Computed properties of CN2OS2 (P212121)

The starting structure is a calculated one from the Materials Cloud three-dimensional crystals database, as copied in the data set Massive Atomic Diversity.

How was it computed?
rev-vdW-DF2: plane-wave DFT (VASP), gave the structure
HSE06+D3(BJ): hybrid DFT (VASP), at the rev-vdW-DF2 geometry
r2SCAN+D3(BJ): meta-GGA DFT (VASP), at the rev-vdW-DF2 geometry

Computing times, on virtual CPUs of a shared Intel Xeon server
Method | k-points | One run
rev-vdW-DF2 (VASP) | 5×2×2 | 2.9 min on 6 CPUs
r2SCAN+D3(BJ) (VASP) | 5×2×2 | 5.6 min on 2 CPUs
N12-SX (VASP) | 3×1×1 | 6.6 min on 1 CPU
HSE06+D3(BJ) (VASP) | 3×1×1 | 6.9 min on 1 CPU
One run is the wall time to compute the 24-atom cell from scratch, at fixed geometry with those k-points, plus any analysis of its bands, orbitals and charges, which differs between methods.

The formation energy's elemental references include diamond-cubic C and the S8 molecule. Optical values are for the mean permittivity over polarisations, from direct transitions, broadened by 0.1 eV or more, and lack excitons, local fields and phonons. They have a k-mesh of their own (8×4×4), which can leave them a few per cent off. For HSE06+D3(BJ) they come from its own bands, often on a coarser mesh. The onset of absorption is not the band gap. In tests on known crystals, it was typically 23% too low in PBEsol and 8% too low in r2SCAN, but 9% too high with the hybrid HSE06.

What does the calculation predict?
Property | Method and value
Band gap (eV) | rev-vdW-DF2 gives 2.16, HSE06+D3(BJ) gives 3.20, r2SCAN+D3(BJ) gives 2.37
Formation energy (eV/atom) | rev-vdW-DF2 gives 0.089
Volume per atom (Å³) | rev-vdW-DF2 gives 17.23
Onset of strong absorption (10 per μm), in eV | rev-vdW-DF2 gives 2.50, HSE06+D3(BJ) gives 3.55, r2SCAN+D3(BJ) gives 2.73

In rev-vdW-DF2 the gap is indirect; the valence edge is mainly S p and N p; the conduction edge is mainly S p and N p. The machine-learned potential MACE-MPA-0+D3(BJ) has no result, as it relaxes the crystal to another structure.

What is known of its stability?
In rev-vdW-DF2 it is unstable against its elements.

Where are the atoms?
data_CN2OS2
_symmetry_space_group_name_H-M 'P212121'
_symmetry_Int_Tables_number 19
_cell_length_a 4.171
_cell_length_b 9.312
_cell_length_c 10.647
_cell_angle_alpha 90
_cell_angle_beta 90
_cell_angle_gamma 90
loop_
_atom_site_label
_atom_site_fract_x
_atom_site_fract_y
_atom_site_fract_z
C1 0.2193 0.162 0.1713
N1 0.1181 0.045 0.1645
N2 0.1435 0.4056 0.0755
O1 0.0968 0.3447 0.6017
S1 0.3752 0.3286 0.1845
S2 0.1611 0.5652 0.0376